Relaxed structures: Hf2Ti3Al2C3

One point defect at a time was put into Hf2Ti3Al2C3: C vacancy (next to 6 Ti); Al vacancy; Al-on-Ti antisite (6-fold site). The perfect cell has 40 atoms. Its lattice was held, and the atoms relaxed.

Hf2Ti3Al2C3 (R-3m), relaxed in r2SCAN:
{"group": "R-3m", "cell": {"a": 3.159, "c": 49.43}, "sites": [["Al", "6c", 0, 0, 0.4014], ["C", "3a", 0, 0, 0], ["C", "6c", 0, 0, 0.1411], ["Hf", "6c", 0, 0, 0.2168], ["Ti", "3b", 0, 0, 0.5], ["Ti", "6c", 0, 0, 0.3107]]}

Hf2Ti3Al2C3 (R-3m), relaxed in PBEsol:
{"group": "R-3m", "cell": {"a": 3.139, "c": 49.154}, "sites": [["Al", "6c", 0, 0, 0.4014], ["C", "3a", 0, 0, 0], ["C", "6c", 0, 0, 0.1413], ["Hf", "6c", 0, 0, 0.2166], ["Ti", "3b", 0, 0, 0.5], ["Ti", "6c", 0, 0, 0.3108]]}

A neutral C vacancy (next to 6 Ti) in Hf2Ti3Al2C3 (R-3m), 40-atom cell, relaxed in r2SCAN:
{"group": "R-3m", "cell": {"a": 6.317, "c": 49.43}, "sites": [["Al", "6c", 0, 0, 0.4019], ["Al", "18h", 0.0035, 0.5017, 0.5987], ["C", "6c", 0, 0, 0.1412], ["C", "9e", 0, 0.5, 0], ["C", "18h", 0.0001, 0.5, 0.8589], ["Hf", "6c", 0, 0, 0.2168], ["Hf", "18h", 0.0003, 0.5001, 0.7832], ["Ti", "3b", 0, 0, 0.5], ["Ti", "6c", 0, 0, 0.3105], ["Ti", "9d", 0, 0.5, 0.5], ["Ti", "18h", 0.0158, 0.5079, 0.3101]]}

A neutral C vacancy (next to 6 Ti) in Hf2Ti3Al2C3 (R-3m), 40-atom cell, relaxed in PBEsol:
{"group": "R-3m", "cell": {"a": 6.278, "c": 49.154}, "sites": [["Al", "6c", 0, 0, 0.4017], ["Al", "18h", 0.0026, 0.5013, 0.5987], ["C", "6c", 0, 0, 0.1414], ["C", "9e", 0, 0.5, 0], ["C", "18h", 0.0001, 0.5, 0.8587], ["Hf", "6c", 0, 0, 0.2167], ["Hf", "18h", 0.0003, 0.5001, 0.7833], ["Ti", "3b", 0, 0, 0.5], ["Ti", "6c", 0, 0, 0.3105], ["Ti", "9d", 0, 0.5, 0.5], ["Ti", "18h", 0.0144, 0.5072, 0.3103]]}

A neutral Al vacancy in Hf2Ti3Al2C3 (R-3m), 40-atom cell, relaxed in r2SCAN:
{"group": "R3m", "cell": {"a": 6.317, "c": 49.43}, "sites": [["Al", "3a", 0, 0, 0.5986], ["Al", "9b", 0.1677, 0.3354, 0.9321], ["Al", "9b", 0.1713, 0.3426, 0.7348], ["C", "3a", 0, 0, 0.1407], ["C", "3a", 0, 0, 0.8586], ["C", "3a", 0, 0, 0.9999], ["C", "9b", 0.0006, 0.5003, 0.0009], ["C", "9b", 0.1667, 0.3334, 0.1919], ["C", "9b", 0.1667, 0.3334, 0.4739], ["Hf", "3a", 0, 0, 0.2165], ["Hf", "3a", 0, 0, 0.7826], ["Hf", "9b", 0.0002, 0.5001, 0.2165], ["Hf", "9b", 0.0021, 0.501, 0.7831], ["Ti", "3a", 0, 0, 0.3115], ["Ti", "3a", 0, 0, 0.4997], ["Ti", "3a", 0, 0, 0.6901], ["Ti", "9b", 0.0015, 0.5008, 0.4998], ["Ti", "9b", 0.0026, 0.5013, 0.311], ["Ti", "9b", 0.0097, 0.5049, 0.6894]]}

A neutral Al vacancy in Hf2Ti3Al2C3 (R-3m), 40-atom cell, relaxed in PBEsol:
{"group": "R3m", "cell": {"a": 6.278, "c": 49.154}, "sites": [["Al", "3a", 0, 0, 0.9013], ["Al", "9b", 0.0008, 0.5004, 0.9012], ["Al", "9b", 0.1684, 0.3368, 0.4319], ["C", "3a", 0, 0, 0.3592], ["C", "3a", 0, 0, 0.4999], ["C", "3a", 0, 0, 0.6416], ["C", "9b", 0.1667, 0.3334, 0.9749], ["C", "9b", 0.1669, 0.3338, 0.6924], ["C", "9b", 0.167, 0.3341, 0.8325], ["Hf", "3a", 0, 0, 0.2836], ["Hf", "3a", 0, 0, 0.7171], ["Hf", "9b", 0.1667, 0.3335, 0.6169], ["Hf", "9b", 0.1673, 0.3346, 0.0503], ["Ti", "3a", 0, 0, 0.0003], ["Ti", "3a", 0, 0, 0.1885], ["Ti", "3a", 0, 0, 0.8102], ["Ti", "9b", 0.1671, 0.3342, 0.3336], ["Ti", "9b", 0.1675, 0.3351, 0.5222], ["Ti", "9b", 0.1704, 0.3408, 0.1439]]}

A neutral Al-on-Ti antisite (6-fold site) in Hf2Ti3Al2C3 (R-3m), 40-atom cell, relaxed in r2SCAN:
{"group": "R-3m", "cell": {"a": 6.317, "c": 49.43}, "sites": [["Al", "3b", 0, 0, 0.5], ["Al", "6c", 0, 0, 0.4016], ["Al", "18h", 0.0001, 0.5, 0.5985], ["C", "3a", 0, 0, 0], ["C", "6c", 0, 0, 0.1412], ["C", "9e", 0, 0.5, 0], ["C", "18h", 0.0012, 0.5006, 0.8589], ["Hf", "6c", 0, 0, 0.2165], ["Hf", "18h", 0.0014, 0.5007, 0.2164], ["Ti", "6c", 0, 0, 0.3107], ["Ti", "9d", 0, 0.5, 0.5], ["Ti", "18h", 0.0001, 0.5, 0.6894]]}

A neutral Al-on-Ti antisite (6-fold site) in Hf2Ti3Al2C3 (R-3m), 40-atom cell, relaxed in PBEsol:
{"group": "R-3m", "cell": {"a": 6.278, "c": 49.154}, "sites": [["Al", "3a", 0, 0, 0], ["Al", "6c", 0, 0, 0.0985], ["Al", "18h", 0.0004, 0.5002, 0.0986], ["C", "3b", 0, 0, 0.5], ["C", "6c", 0, 0, 0.3586], ["C", "9d", 0, 0.5, 0.5], ["C", "18h", 0.0014, 0.5007, 0.3588], ["Hf", "6c", 0, 0, 0.2835], ["Hf", "18h", 0.0013, 0.5006, 0.7163], ["Ti", "6c", 0, 0, 0.1892], ["Ti", "9e", 0, 0.5, 0], ["Ti", "18h", 0, 0.5, 0.1893]]}
